Crystal record: FeRuAg2O8 (I-4)

FeRuAg2O8 was modelled from RuAgO4 (I41/a) by replacing 50% of the Ru by Fe in an ordered pattern.

How was it computed?
Structure relaxed by r2SCAN in the program VASP. Relaxed separately: PBEsol (Quantum ESPRESSO) and the machine-learned potential MACE-MPA-0.

Computing times, on virtual CPUs of a shared Intel Xeon server
Method | k-points | One run
r2SCAN (VASP) | 6×6×6 | not given
r2SCAN (GPAW) | 6×6×6 | 16 min on 8 CPUs
PBEsol (Quantum ESPRESSO) | 6×6×6 | not given
OFR2 (VASP) | 6×6×6 | not given
HSE06 (VASP) | 6×6×6 | not given
MACE-MPA-0 | n/a | under 1 s on 1 CPU
PBEsol+DMFT (w2dynamics) | 8×8×8 | not given
One run is the wall time to compute the 12-atom cell from scratch, at fixed geometry with those k-points, plus any analysis of its bands, orbitals and charges, which differs between methods. HSE06 (VASP) takes its exact exchange from every second k-point along each axis. DMFT's k-points and times are for primitive cells, which can have fewer atoms, and one run covers its bands and all the iterations of its loop.

A machine-learned potential finds that this structure, once disturbed, distorts and gains at least 25 meV per atom. r2SCAN tends to overstate a metal's moments. r2SCAN often misses the gap of magnetic compounds like this one. The density of states is a broadened average over interpolated bands, and can be 20% or more from the value at the Fermi level itself. The spins were started parallel, and another order may lie lower.

Where are the atoms?
The crystal is tetragonal (I-4). Its primitive cell in extended XYZ format, in Å:
12
Lattice="-5.0587 0 0 0 5.0587 0 2.5293 -2.5293 -5.7214" pbc="T T T"
O 0.755 1.382 -1.926
O -3.233 3.818 -0.911
O 1.289 0.704 -4.81
O -1.148 1.774 -3.795
O -0.755 3.677 -1.926
O -1.826 1.24 -0.911
O -1.289 -0.704 -4.81
O 1.148 3.285 -3.795
Fe 0 2.529 -2.861
Ru -2.529 2.529 0
Ag -2.529 0 -2.861
Ag 0 0 0

What does the calculation predict?
Property | Method and value
Formation energy (eV/atom) | r2SCAN gives −0.650, PBEsol gives −0.610
Spin moment per atom (μB) | r2SCAN gives 0.15, PBEsol gives 0.11
Volume per atom (Å³) | r2SCAN gives 12.20, PBEsol gives 11.90, MACE-MPA-0 gives 12.03
Density of states within 0.4 eV of E_F (states/eV per atom) | r2SCAN gives 0.24, PBEsol gives 0.34

It has no band gap in r2SCAN, and the states at the Fermi level are mainly O p and Ru d. Dynamical mean-field theory (PBEsol+DMFT in w2dynamics; U = 7.2 eV and J = 0.82 eV on Fe d; U = 4.8 eV and J = 0.62 eV on Ru d; a static U of 8 eV on O p) describes the paramagnet at 600 K. Such results depend on U and J, and some true Mott insulators stay metals. The paramagnet is a bad metal, in which d electrons of Fe scatter too strongly to form quasiparticles, so it has no mass enhancement. It has unscreened d moments of up to 1.1 μB.

What is known of its stability?
At 0 K, MACE-MPA-0 finds it unstable, with imaginary vibration at the zone centre (down to 112i cm⁻¹).